Crystal record: Mg2PbHg3Se3Te3 (Cm)

This crystal was modelled from MgCdSeTe (R3m) by replacing 33.3% of the Mg by Zn in an ordered pattern, then replacing Cd by Hg, then replacing Zn by Pb.

The geometry is from HSE06 (our DFT code, 420 eV cutoff) under symmetry constraints. Single-point runs followed with r2SCAN+SOC (our DFT code). Values from r2SCAN (our DFT code) follow a separate relaxation.

Computing times, on virtual CPUs of a shared AMD EPYC server
Method | k-points | One run
HSE06 (our DFT code) | 2×2×2 | 2.1 min on 1 CPU
r2SCAN (our DFT code) | 4×4×4 | 3.3 min on 1 CPU
r2SCAN+SOC (our DFT code) | 4×4×4 | 3.1 min on 6 CPUs
TASK (GPAW) | 4×4×4 | not given
HISS (our DFT code) | 2×2×2 | 2.4 min on 1 CPU
One run is the wall time to compute the 12-atom cell from scratch, at fixed geometry with those k-points, plus any analysis of its bands, orbitals and charges, which differs between methods. Semilocal runs correct the energies, forces and stresses of HSE06 (our DFT code) and HISS (our DFT code) for a coarse k-mesh, and a single run's time leaves them out.

The HSE06 k-mesh is coarse, which can put its gap about 0.05 eV off.

Property | HSE06 | r2SCAN | r2SCAN+SOC
Band gap (eV) | 1.25 | 0.81 | 0.60
Formation energy (eV/atom) | −0.632 | −0.616 | n/a
Volume per atom (Å³) | 32.56 | 32.43 | n/a
Harmonic-mean electron mass (m_e) | n/a | 0.094 | n/a
Harmonic-mean hole mass (m_e) | n/a | 0.26 | n/a

In HSE06 the gap is direct.

At 0 K, HSE06 finds no imaginary vibration at the zone centre.

{"space_group": "Cm (No. 8)", "abc_angstrom": [7.952, 13.775, 7.615], "angles": [90, 110.49, 90], "sites": [["Pb", "2a", 0.9864, 0, 0.9659], ["Mg", "4b", 0.0019, 0.3336, 0.0027], ["Se", "4b", 0.1582, 0.1867, 0.9124], ["Se", "2a", 0.5931, 0, 0.9064], ["Hg", "4b", 0.0167, 0.1728, 0.5364], ["Hg", "2a", 0.5017, 0, 0.531], ["Te", "2a", 0.1233, 0, 0.3958], ["Te", "4b", 0.1377, 0.3369, 0.3991]]}

Mg has 3 Se at 2.59 and 1 Te at 2.83 Å; Hg has 1 Se at 2.69 and 3 Te at 2.80 to 2.86 Å.